Relaxed structures: VCrB2

In VCrB2, one V atom in 7 was replaced by Ti, Mo or W. All runs used one cell of 28 atoms, in which the atoms and the lattice relaxed.

VCrB2 (Amm2), relaxed in r2SCAN+SOC:
{"group": "Amm2", "cell": {"a": 2.927, "b": 2.97, "c": 7.891}, "sites": [["B", "2a", 0, 0, 0.712], ["B", "2b", 0.5, 0, 0.585], ["Cr", "2b", 0.5, 0, 0.294], ["V", "2a", 0, 0, 0.0003]]}

VCrB2 (started in Amm2), relaxed in HSE06:
{"group": "C2", "cell": {"a": 2.943, "b": 7.834, "c": 2.922, "beta": 90.01}, "sites": [["B", "2a", 0, 0.7128, 0], ["B", "2b", 0, 0.5845, 0.5], ["Cr", "2b", 0, 0.2945, 0.5], ["V", "2a", 0, 0.9994, 0]]}

VCrB2 (Amm2), relaxed in HSE12s:
{"group": "Amm2", "cell": {"a": 2.916, "b": 2.93, "c": 7.811}, "sites": [["B", "2a", 0, 0, 0.7134], ["B", "2b", 0.5, 0, 0.5845], ["Cr", "2b", 0.5, 0, 0.2944], ["V", "2a", 0, 0, 0.9991]]}

Ti substituting for V in VCrB2 (Amm2), 1 in 7, relaxed in r2SCAN:
28
Lattice="-2.9339 -5.966 0 2.9344 -4.4748 3.9594 -2.9344 4.4748 3.9594" pbc="T T T"
Ti 0 0 0.028
Cr -1.46 -4.469 1.64
Cr -1.474 -1.497 1.64
B -0.004 -5.967 2.276
B -2.931 -2.986 2.276
B -0.002 -2.98 2.276
B -2.93 0.001 2.276
B 0 0 2.319
B -1.464 -5.967 3.291
B -4.389 -3 3.274
B -1.467 -2.983 3.287
B 1.455 -2.966 3.274
B -1.47 0.001 3.291
V 0.001 -7.456 3.952
V -2.93 -4.474 3.96
V -0.003 -4.476 3.955
V -2.931 -1.49 3.955
V -0.004 -1.492 3.96
V -2.935 1.49 3.952
Cr -1.464 -5.968 5.593
Cr -4.401 -2.982 5.595
Cr -1.467 -2.983 5.58
Cr 1.467 -2.984 5.595
Cr -1.47 0.002 5.593
B -2.934 -4.46 6.232
B 0.001 -1.506 6.232
B -1.456 -4.457 7.23
B -1.478 -1.509 7.23

Ti substituting for V in VCrB2 (Amm2), 1 in 7, relaxed in PBEsol:
28
Lattice="-2.9228 -5.9402 0 2.9235 -4.4555 3.945 -2.9235 4.4555 3.945" pbc="T T T"
Ti 0 0 0.026
Cr -1.455 -4.45 1.633
Cr -1.468 -1.491 1.633
B -0.004 -5.941 2.267
B -2.92 -2.973 2.266
B -0.003 -2.967 2.266
B -2.919 0.001 2.267
B 0 0 2.31
B -1.458 -5.941 3.281
B -4.373 -2.987 3.265
B -1.461 -2.97 3.277
B 1.45 -2.953 3.265
B -1.464 0.001 3.281
V 0 -7.423 3.937
V -2.918 -4.455 3.945
V -0.003 -4.457 3.939
V -2.919 -1.484 3.939
V -0.004 -1.486 3.945
V -2.923 1.483 3.937
Cr -1.458 -5.942 5.572
Cr -4.385 -2.969 5.574
Cr -1.461 -2.97 5.56
Cr 1.462 -2.971 5.574
Cr -1.465 0.002 5.572
B -2.924 -4.442 6.208
B 0.001 -1.499 6.208
B -1.452 -4.438 7.207
B -1.471 -1.502 7.207

Ti substituting for V in VCrB2 (Amm2), 1 in 7, relaxed in r2SCAN+SOC:
28
Lattice="-2.934 -5.9662 0 2.9343 -4.4748 3.9591 -2.9343 4.4748 3.9591" pbc="T T T"
Ti 0 0 0.028
Cr -1.46 -4.469 1.64
Cr -1.474 -1.497 1.64
B -0.004 -5.967 2.276
B -2.931 -2.986 2.275
B -0.003 -2.98 2.275
B -2.93 0.001 2.276
B 0 0 2.319
B -1.464 -5.967 3.29
B -4.389 -3.001 3.274
B -1.467 -2.983 3.287
B 1.455 -2.966 3.274
B -1.47 0.001 3.29
V 0 -7.456 3.952
V -2.93 -4.474 3.96
V -0.003 -4.476 3.955
V -2.931 -1.49 3.955
V -0.004 -1.493 3.96
V -2.934 1.49 3.952
Cr -1.464 -5.968 5.592
Cr -4.401 -2.983 5.595
Cr -1.467 -2.983 5.58
Cr 1.467 -2.983 5.595
Cr -1.47 0.002 5.592
B -2.935 -4.46 6.231
B 0.001 -1.506 6.231
B -1.456 -4.457 7.229
B -1.478 -1.509 7.229

Ti substituting for V in VCrB2 (Amm2), 1 in 7, relaxed in HSE06:
28
Lattice="-2.9282 -5.9134 0 2.9285 -4.4352 3.932 -2.9285 4.4352 3.932" pbc="T T T"
Ti 0 0 0.036
Cr -1.456 -4.429 1.626
Cr -1.472 -1.484 1.626
B -0.006 -5.914 2.253
B -2.927 -2.961 2.251
B -0.001 -2.953 2.251
B -2.922 0.001 2.253
B 0 0 2.298
B -1.461 -5.914 3.271
B -4.379 -2.976 3.256
B -1.464 -2.957 3.268
B 1.45 -2.938 3.256
B -1.467 0.001 3.271
V 0.002 -7.389 3.929
V -2.926 -4.434 3.94
V -0.004 -4.437 3.933
V -2.924 -1.476 3.933
V -0.002 -1.48 3.94
V -2.93 1.476 3.929
Cr -1.464 -2.957 5.536
Cr -1.462 -5.914 5.552
Cr -4.391 -2.958 5.553
Cr 1.463 -2.955 5.553
Cr -1.466 0 5.552
B -2.927 -4.419 6.182
B -0.001 -1.494 6.182
B -1.45 -4.415 7.184
B -1.478 -1.498 7.184

Ti substituting for V in VCrB2 (Amm2), 1 in 7, relaxed in HSE12s:
28
Lattice="-2.9235 -5.8868 0 2.9238 -4.4153 3.9214 -2.9238 4.4153 3.9214" pbc="T T T"
Ti 0 0 0.043
Cr -1.454 -4.41 1.622
Cr -1.469 -1.477 1.622
B -0.007 -5.887 2.242
B -2.924 -2.949 2.24
B 0 -2.938 2.24
B -2.916 0.001 2.242
B 0 0 2.289
B -4.369 -2.964 3.247
B 1.445 -2.923 3.247
B -1.458 -5.888 3.262
B -1.462 -2.943 3.258
B -1.466 0.001 3.262
V 0.003 -7.357 3.923
V -2.922 -4.413 3.935
V -0.004 -4.416 3.928
V -2.92 -1.471 3.928
V -0.002 -1.473 3.935
V -2.926 1.47 3.923
Cr -1.46 -5.886 5.537
Cr -4.382 -2.945 5.538
Cr -1.462 -2.943 5.519
Cr 1.459 -2.942 5.538
Cr -1.463 0 5.537
B -2.921 -4.398 6.162
B -0.002 -1.489 6.162
B -1.446 -4.393 7.164
B -1.477 -1.494 7.164

Mo substituting for V in VCrB2 (Amm2), 1 in 7, relaxed in r2SCAN:
28
Lattice="-2.9375 -5.966 0 2.9382 -4.4748 3.9666 -2.9382 4.4748 3.9666" pbc="T T T"
Mo 0 0 0.003
Cr -1.459 -4.461 1.65
Cr -1.479 -1.505 1.65
B -0.004 -5.968 2.285
B -2.933 -2.985 2.29
B -0.004 -2.981 2.29
B -2.933 0.002 2.285
B 0 0 2.314
B -1.466 -5.965 3.298
B -4.391 -3.006 3.279
B -1.469 -2.983 3.299
B 1.453 -2.96 3.279
B -1.472 -0.001 3.298
V -0.002 -7.456 3.968
V -2.935 -4.477 3.965
V 0.004 -4.475 3.962
V -2.941 -1.491 3.962
V -0.003 -1.489 3.965
V -2.936 1.49 3.968
Cr -1.46 -5.968 5.591
Cr -4.398 -2.991 5.612
Cr -1.469 -2.983 5.596
Cr 1.461 -2.975 5.612
Cr -1.477 0.002 5.591
B -2.934 -4.456 6.232
B -0.003 -1.51 6.232
B -1.452 -4.451 7.242
B -1.486 -1.515 7.242

Mo substituting for V in VCrB2 (Amm2), 1 in 7, relaxed in PBEsol:
28
Lattice="-2.9247 -5.9423 0 2.9255 -4.4571 3.9553 -2.9255 4.4571 3.9553" pbc="T T T"
Mo 0 0 0.003
Cr -1.452 -4.443 1.646
Cr -1.473 -1.499 1.646
B -0.004 -5.944 2.277
B -2.921 -2.973 2.282
B -0.004 -2.969 2.282
B -2.92 0.002 2.277
B 0 0 2.306
B -1.459 -5.942 3.291
B -4.372 -2.994 3.272
B -1.462 -2.971 3.292
B 1.447 -2.948 3.272
B -1.466 0 3.291
V 0.004 -4.457 3.949
V -2.928 -1.485 3.949
V -0.002 -7.427 3.954
V -2.922 -4.46 3.952
V -0.003 -1.482 3.952
V -2.923 1.484 3.954
Cr -1.454 -5.944 5.576
Cr -4.38 -2.979 5.597
Cr -1.462 -2.971 5.58
Cr 1.455 -2.963 5.597
Cr -1.471 0.002 5.576
B -2.922 -4.438 6.213
B -0.003 -1.504 6.213
B -1.446 -4.433 7.224
B -1.479 -1.509 7.224

Mo substituting for V in VCrB2 (Amm2), 1 in 7, relaxed in r2SCAN+SOC:
28
Lattice="-2.9376 -5.9668 0 2.9383 -4.4754 3.9661 -2.9383 4.4754 3.9661" pbc="T T T"
Mo 0 0 0.002
Cr -1.459 -4.462 1.65
Cr -1.479 -1.505 1.65
B -0.004 -5.968 2.284
B -2.933 -2.985 2.289
B -0.004 -2.981 2.289
B -2.934 0.001 2.284
B 0 0 2.314
B -1.466 -5.966 3.298
B -4.391 -3.007 3.279
B -1.469 -2.983 3.299
B 1.453 -2.96 3.279
B -1.472 -0.001 3.298
V -0.002 -7.457 3.967
V -2.935 -4.478 3.964
V 0.004 -4.475 3.961
V -2.941 -1.491 3.961
V -0.003 -1.489 3.964
V -2.936 1.49 3.967
Cr -1.461 -5.969 5.592
Cr -4.398 -2.991 5.612
Cr -1.469 -2.983 5.596
Cr 1.461 -2.976 5.612
Cr -1.477 0.002 5.592
B -2.935 -4.456 6.231
B -0.003 -1.511 6.231
B -1.452 -4.452 7.242
B -1.486 -1.515 7.242

Mo substituting for V in VCrB2 (Amm2), 1 in 7, relaxed in HSE06:
28
Lattice="-2.9359 -5.9132 0 2.9352 -4.4345 3.9352 -2.9352 4.4345 3.9352" pbc="T T T"
Mo 0 0 0.004
Cr -1.458 -4.422 1.633
Cr -1.477 -1.491 1.633
B -0.004 -5.915 2.26
B -2.93 -2.959 2.265
B -0.006 -2.954 2.265
B -2.932 0.002 2.26
B 0 0 2.291
B -1.466 -5.911 3.276
B -4.386 -2.983 3.256
B -1.468 -2.957 3.277
B 1.45 -2.93 3.256
B -1.47 -0.002 3.276
V -0.005 -7.389 3.944
V -2.932 -4.437 3.939
V 0.005 -4.435 3.935
V -2.941 -1.478 3.935
V -0.004 -1.476 3.939
V -2.931 1.476 3.944
Cr -1.46 -5.915 5.546
Cr -1.468 -2.957 5.549
Cr -1.476 0.002 5.546
Cr -4.393 -2.963 5.565
Cr 1.457 -2.95 5.565
B -2.933 -4.415 6.175
B -0.003 -1.498 6.175
B -1.45 -4.409 7.189
B -1.486 -1.504 7.189

Mo substituting for V in VCrB2 (Amm2), 1 in 7, relaxed in HSE12s:
28
Lattice="-2.9298 -5.8882 0 2.9294 -4.416 3.9244 -2.9294 4.416 3.9244" pbc="T T T"
Mo 0 0 0.008
Cr -1.456 -4.405 1.629
Cr -1.474 -1.484 1.629
B -0.004 -5.89 2.249
B -2.926 0.002 2.249
B -2.923 -2.946 2.254
B -0.006 -2.942 2.254
B 0 0 2.281
B -4.376 -2.972 3.247
B 1.446 -2.917 3.247
B -1.463 -5.885 3.268
B -1.465 -2.944 3.268
B -1.467 -0.003 3.268
V -0.004 -7.357 3.937
V -2.927 -4.419 3.931
V 0.005 -4.416 3.928
V -2.935 -1.472 3.928
V -0.003 -1.47 3.931
V -2.926 1.469 3.937
Cr -1.458 -5.891 5.533
Cr -1.465 -2.944 5.534
Cr -1.471 0.002 5.533
Cr -4.384 -2.949 5.551
Cr 1.454 -2.939 5.551
B -2.927 -4.396 6.154
B -0.003 -1.492 6.154
B -1.446 -4.389 7.169
B -1.484 -1.499 7.169

W substituting for V in VCrB2 (Amm2), 1 in 7, relaxed in r2SCAN:
28
Lattice="-2.938 -5.9701 0 2.9387 -4.478 3.9662 -2.9387 4.478 3.9662" pbc="T T T"
W 0 0 0.007
Cr -1.462 -4.466 1.647
Cr -1.476 -1.504 1.647
B -0.004 -5.97 2.286
B -2.934 -2.986 2.29
B -0.004 -2.984 2.29
B -2.934 0 2.286
B 0 0 2.315
B -1.466 -5.969 3.299
B -4.391 -3.01 3.28
B -1.469 -2.985 3.299
B 1.453 -2.96 3.28
B -1.472 -0.001 3.299
V -0.002 -7.461 3.966
V -2.934 -4.48 3.964
V 0.001 -4.477 3.961
V -2.939 -1.493 3.961
V -0.004 -1.49 3.964
V -2.936 1.49 3.966
Cr -1.462 -5.973 5.593
Cr -4.401 -2.989 5.61
Cr -1.469 -2.985 5.595
Cr 1.463 -2.981 5.61
Cr -1.476 0.003 5.593
B -2.935 -4.456 6.229
B -0.003 -1.514 6.229
B -1.451 -4.453 7.242
B -1.487 -1.517 7.242

W substituting for V in VCrB2 (Amm2), 1 in 7, relaxed in PBEsol:
28
Lattice="-2.9252 -5.9477 0 2.9262 -4.4613 3.9556 -2.9262 4.4613 3.9556" pbc="T T T"
W 0 0 0.008
Cr -1.455 -4.448 1.644
Cr -1.471 -1.499 1.644
B -0.005 -5.948 2.277
B -2.921 -2.975 2.282
B -0.004 -2.972 2.282
B -2.921 0 2.277
B 0 0 2.308
B -1.459 -5.947 3.293
B -4.371 -2.999 3.273
B -1.463 -2.974 3.293
B 1.446 -2.949 3.273
B -1.467 0 3.293
V 0.002 -4.461 3.949
V -2.927 -1.487 3.949
V -0.002 -7.433 3.953
V -2.921 -4.464 3.951
V -0.004 -1.484 3.951
V -2.924 1.485 3.953
Cr -1.455 -5.951 5.578
Cr -4.382 -2.979 5.596
Cr -1.463 -2.974 5.58
Cr 1.457 -2.969 5.596
Cr -1.471 0.003 5.578
B -2.922 -4.439 6.211
B -0.003 -1.508 6.211
B -1.445 -4.435 7.225
B -1.48 -1.512 7.225

W substituting for V in VCrB2 (Amm2), 1 in 7, relaxed in r2SCAN+SOC:
28
Lattice="-2.9379 -5.9706 0 2.9386 -4.4783 3.9657 -2.9386 4.4783 3.9657" pbc="T T T"
W 0 0 0.007
Cr -1.462 -4.467 1.647
Cr -1.476 -1.504 1.647
B -0.004 -5.971 2.285
B -2.934 -2.987 2.289
B -0.004 -2.984 2.289
B -2.934 0 2.285
B 0 0 2.314
B -1.465 -5.97 3.299
B -4.39 -3.01 3.28
B -1.469 -2.985 3.298
B 1.453 -2.961 3.28
B -1.472 -0.001 3.299
V -0.002 -7.461 3.965
V -2.934 -4.481 3.962
V 0.001 -4.478 3.96
V -2.939 -1.493 3.96
V -0.004 -1.49 3.962
V -2.936 1.491 3.965
Cr -1.462 -5.973 5.593
Cr -4.401 -2.989 5.61
Cr -1.469 -2.985 5.595
Cr 1.463 -2.981 5.61
Cr -1.476 0.003 5.593
B -2.935 -4.456 6.228
B -0.003 -1.514 6.228
B -1.451 -4.453 7.242
B -1.487 -1.517 7.242

W substituting for V in VCrB2 (Amm2), 1 in 7, relaxed in HSE06:
28
Lattice="-2.9366 -5.9184 0 2.9362 -4.4386 3.9365 -2.9362 4.4386 3.9365" pbc="T T T"
W 0 0 0.011
Cr -1.462 -4.428 1.632
Cr -1.475 -1.491 1.632
B -0.005 -5.918 2.262
B -2.931 -2.961 2.265
B -0.005 -2.957 2.265
B -2.931 0 2.262
B 0 0 2.296
B -1.465 -5.917 3.28
B -4.385 -2.989 3.258
B -1.468 -2.959 3.278
B 1.448 -2.93 3.258
B -1.471 -0.002 3.28
V -0.003 -7.394 3.942
V -2.932 -4.441 3.939
V 0.002 -4.438 3.936
V -2.938 -1.48 3.936
V -0.005 -1.477 3.939
V -2.933 1.476 3.942
Cr -1.468 -2.959 5.55
Cr -1.462 -5.921 5.55
Cr -4.397 -2.962 5.566
Cr 1.46 -2.956 5.566
Cr -1.475 0.003 5.55
B -2.933 -4.414 6.174
B -0.004 -1.504 6.174
B -1.448 -4.41 7.191
B -1.488 -1.508 7.191

W substituting for V in VCrB2 (Amm2), 1 in 7, relaxed in HSE12s:
28
Lattice="-2.9305 -5.8936 0 2.9302 -4.42 3.9262 -2.9302 4.42 3.9262" pbc="T T T"
W 0 0 0.015
Cr -1.459 -4.41 1.628
Cr -1.471 -1.484 1.628
B -0.005 -5.893 2.25
B -2.925 -2.948 2.255
B -0.006 -2.945 2.255
B -2.925 -0.001 2.25
B 0 0 2.287
B -4.375 -2.977 3.249
B 1.444 -2.916 3.249
B -1.462 -5.891 3.271
B -1.465 -2.947 3.27
B -1.469 -0.003 3.271
V -0.003 -7.363 3.936
V -2.926 -4.422 3.933
V 0.002 -4.419 3.93
V -2.932 -1.474 3.93
V -0.004 -1.471 3.933
V -2.928 1.47 3.936
Cr -1.46 -5.897 5.537
Cr -1.465 -2.947 5.535
Cr -1.471 0.003 5.537
Cr -4.388 -2.949 5.552
Cr 1.457 -2.944 5.552
B -2.927 -4.395 6.153
B -0.004 -1.498 6.153
B -1.444 -4.391 7.172
B -1.486 -1.503 7.172
